Relaxed structures: Ta13Nb3

One point defect at a time was put into Ta13Nb3: Nb vacancy (next to 2 Nb and 6 Ta); Ta vacancy (site 3 of 7). The perfect cell has 32 atoms. Its lattice was held, and the atoms relaxed.

A neutral Nb vacancy (next to 2 Nb and 6 Ta) in Ta13Nb3 (Amm2), 32-atom cell, relaxed in r2SCAN:
{"group": "Imm2", "cell": {"a": 9.352, "b": 13.221, "c": 9.353}, "sites": [["Nb", "2a", 0, 0, 0.4983], ["Nb", "4d", 0, 0.1274, 0.2448], ["Nb", "4d", 0, 0.3817, 0.2633], ["Ta", "2a", 0, 0, 0.9999], ["Ta", "2b", 0, 0.5, 0.9995], ["Ta", "4c", 0.2428, 0, 0.2569], ["Ta", "4c", 0.2437, 0, 0.7422], ["Ta", "4d", 0, 0.1272, 0.7535], ["Ta", "4d", 0, 0.243, 0.499], ["Ta", "4d", 0, 0.2475, 0.0003], ["Ta", "4d", 0, 0.381, 0.7371], ["Ta", "8e", 0.2352, 0.3827, 0.4996], ["Ta", "8e", 0.2441, 0.3721, 0.9996], ["Ta", "8e", 0.2496, 0.2498, 0.2495]]}

A neutral Nb vacancy (next to 2 Nb and 6 Ta) in Ta13Nb3 (Amm2), 32-atom cell, relaxed in PBEsol:
{"group": "Imm2", "cell": {"a": 9.282, "b": 13.124, "c": 9.284}, "sites": [["Nb", "2a", 0, 0, 0.499], ["Nb", "4d", 0, 0.1275, 0.2447], ["Nb", "4d", 0, 0.3812, 0.262], ["Ta", "2a", 0, 0, 0.0003], ["Ta", "2b", 0, 0.5, 0.9994], ["Ta", "4c", 0.2431, 0, 0.2561], ["Ta", "4c", 0.2444, 0, 0.7433], ["Ta", "4d", 0, 0.1273, 0.7543], ["Ta", "4d", 0, 0.2437, 0.499], ["Ta", "4d", 0, 0.2486, 0.0001], ["Ta", "4d", 0, 0.3809, 0.7374], ["Ta", "8e", 0.2367, 0.3818, 0.4996], ["Ta", "8e", 0.2447, 0.3723, 0.9997], ["Ta", "8e", 0.2495, 0.2498, 0.2494]]}

A neutral Ta vacancy (site 3 of 7) in Ta13Nb3 (Amm2), 32-atom cell, relaxed in r2SCAN:
{"group": "Imm2", "cell": {"a": 9.352, "b": 13.221, "c": 9.353}, "sites": [["Nb", "2a", 0, 0, 0.4986], ["Nb", "2b", 0, 0.5, 0.5], ["Nb", "4d", 0, 0.1268, 0.2553], ["Nb", "4d", 0, 0.3812, 0.2352], ["Ta", "2a", 0, 0, 0.0002], ["Ta", "4c", 0.2428, 0, 0.2425], ["Ta", "4c", 0.2439, 0, 0.7566], ["Ta", "4d", 0, 0.1264, 0.7443], ["Ta", "4d", 0, 0.2407, 0], ["Ta", "4d", 0, 0.2475, 0.4988], ["Ta", "4d", 0, 0.3805, 0.7632], ["Ta", "8e", 0.234, 0.382, 0.9995], ["Ta", "8e", 0.2431, 0.373, 0.4994], ["Ta", "8e", 0.2496, 0.2498, 0.2497]]}

A neutral Ta vacancy (site 3 of 7) in Ta13Nb3 (Amm2), 32-atom cell, relaxed in PBEsol:
{"group": "Imm2", "cell": {"a": 9.282, "b": 13.124, "c": 9.284}, "sites": [["Nb", "2a", 0, 0, 0.4985], ["Nb", "2b", 0, 0.5, 0.4999], ["Nb", "4d", 0, 0.127, 0.2553], ["Nb", "4d", 0, 0.3808, 0.2369], ["Ta", "2a", 0, 0, 0.9998], ["Ta", "4c", 0.243, 0, 0.2429], ["Ta", "4c", 0.2444, 0, 0.7559], ["Ta", "4d", 0, 0.1268, 0.7438], ["Ta", "4d", 0, 0.242, 0], ["Ta", "4d", 0, 0.2485, 0.499], ["Ta", "4d", 0, 0.3805, 0.7623], ["Ta", "8e", 0.236, 0.3814, 0.9995], ["Ta", "8e", 0.2437, 0.3729, 0.4995], ["Ta", "8e", 0.2495, 0.2498, 0.2497]]}
